Crystal record: Zr3S2Se3Te (Cm)

The starting structure is that of ZrSe2 (P-3m1), with 1/6 of the Se replaced by Te and 1/3 of the Se replaced by S in one ordered arrangement.

Structure relaxed by r2SCAN+D3(BJ) in the program VASP. Also run on that structure: the hybrid HSE06+D3(BJ) (VASP) and MS-B86bl (VASP). Relaxed separately: rev-vdW-DF2 (VASP).

Computing times, on virtual CPUs of a shared Intel Xeon server
Method | k-points | One run
r2SCAN+D3(BJ) (VASP) | 9×9×4 | not given
r2SCAN+D3(BJ) (GPAW) | 9×9×4 | 27 min on 8 CPUs
rev-vdW-DF2 (VASP) | 9×9×4 | not given
MS-B86bl (VASP) | 9×9×4 | not given
HSE06+D3(BJ) (VASP) | 8×8×4 | not given
One run is the wall time to compute the 9-atom cell from scratch, at fixed geometry with those k-points, plus any analysis of its bands, orbitals and charges, which differs between methods. HSE06+D3(BJ) (VASP) takes its exact exchange from every second k-point along each axis.

Spin-orbit coupling is left out of the properties listed below, though the crystal holds Te. The formation energy's elemental references include the S8 molecule. MS-B86bl is a meta-GGA “made simple”, meant for molecules on metals. MS-B86bl typically makes a semiconductor's gap 0.8 eV too narrow. The density of states is a broadened average over interpolated bands, and can be 20% or more from the value at the Fermi level itself.

data_Zr3S2Se3Te
_symmetry_space_group_name_H-M 'Cm'
_symmetry_Int_Tables_number 8
_cell_length_a 14.297
_cell_length_b 3.776
_cell_length_c 8.972
_cell_angle_alpha 90
_cell_angle_beta 105.89
_cell_angle_gamma 90
loop_
_atom_site_label
_atom_site_fract_x
_atom_site_fract_y
_atom_site_fract_z
S1 0.3744 0 0.9673
S2 0.6287 0 0.03
Se1 0.3047 0 0.3574
Se2 0.9731 0 0.6907
Se3 0.0292 0 0.3066
Zr1 0.0003 0 0.0008
Zr2 0.6671 0 0.3221
Zr3 0.3389 0 0.6701
Te1 0.6837 0 0.6549

Property | Method and value
Band gap (eV) | r2SCAN+D3(BJ) gives 0.13, HSE06+D3(BJ) gives 0.46, rev-vdW-DF2 gives 0.00, MS-B86bl gives 0.02
Formation energy (eV/atom) | r2SCAN+D3(BJ) gives −1.577, rev-vdW-DF2 gives −1.393
Volume per atom (Å³) | r2SCAN+D3(BJ) gives 25.88, rev-vdW-DF2 gives 25.35
Density of states within 0.4 eV of E_F (states/eV per atom) | rev-vdW-DF2 gives 0.20